ScSnN2 (P4/mmm)

This crystal was built from ScHfN2 (P4/mmm) by replacing Hf by Zr, then replacing Zr by Sn.

We optimised the atoms and lattice with plane-wave r2SCAN in VASP, keeping the symmetry. We then ran the hybrid HSE06 (VASP) and RPA@r2SCAN (VASP) on the result. For comparison we relaxed it with PBEsol (VASP).

Computing times, on virtual CPUs of a shared Intel Xeon server
Method | k-points | One run
r2SCAN (VASP) | 11×11×8 | not given
r2SCAN (GPAW) | 11×11×8 | 2.9 min on 4 CPUs
PBEsol (VASP) | 11×11×8 | not given
SCAN (GPAW) | 11×11×8 | 6.1 min on 2 CPUs
TM (VASP) | 11×11×8 | not given
HSE06 (VASP) | 10×10×8 | not given
RPA@r2SCAN (VASP) | n/a | not given
One run is the wall time to compute the 4-atom cell from scratch, at fixed geometry with those k-points, plus any analysis of its bands, orbitals and charges, which differs between methods. HSE06 (VASP) takes its exact exchange from every second k-point along each axis. The RPA's time for a cell covers about twenty starts of its program, on the primitive cell and several k-meshes, which count as one run.

The RPA's numerical error is about 5 meV per atom in a crystal with a clear gap and 15 in one without, or at times three times that, so it doesn't resolve smaller differences. The Fermi velocity is from interpolated bands, which at times puts it 10 to 20% too low. HSE06 tends to make a metal's bands too wide and its moments too large, so a GGA is often nearer to measurement. The density of states is a broadened average over interpolated bands, and can be 20% or more from the value at the Fermi level itself.

The crystal is tetragonal (P4/mmm). Its primitive cell in POSCAR format:
ScSnN2
1.0
3.2866 0 0
0 3.2866 0
0 0 4.6923
N Sc Sn
2 1 1
Direct
0 0 0.5
0.5 0.5 0
0 0 0
0.5 0.5 0.5

Property | Method and value
Formation energy (eV/atom) | r2SCAN gives −0.729, PBEsol gives −0.738, RPA@r2SCAN gives −0.646
Volume per atom (Å³) | r2SCAN gives 12.67, PBEsol gives 12.44
Bulk modulus (GPa) | PBEsol gives 166
Density of states at E_F (states/eV per atom) | r2SCAN gives 0.29, HSE06 gives 0.22, PBEsol gives 0.30
Shear modulus (GPa) | PBEsol gives 85
Debye temperature from elasticity (K) | PBEsol gives 522
Highest phonon at Γ (cm⁻¹) | PBEsol gives 395
Mean Fermi velocity (10⁵ m/s) | r2SCAN gives 7.5, HSE06 gives 9.4, PBEsol gives 7.4

It has no band gap in r2SCAN, and the states at the Fermi level are mainly Sc d and Sn s. It has none in HSE06 either.

At 0 K, PBEsol finds no imaginary vibration at the zone centre.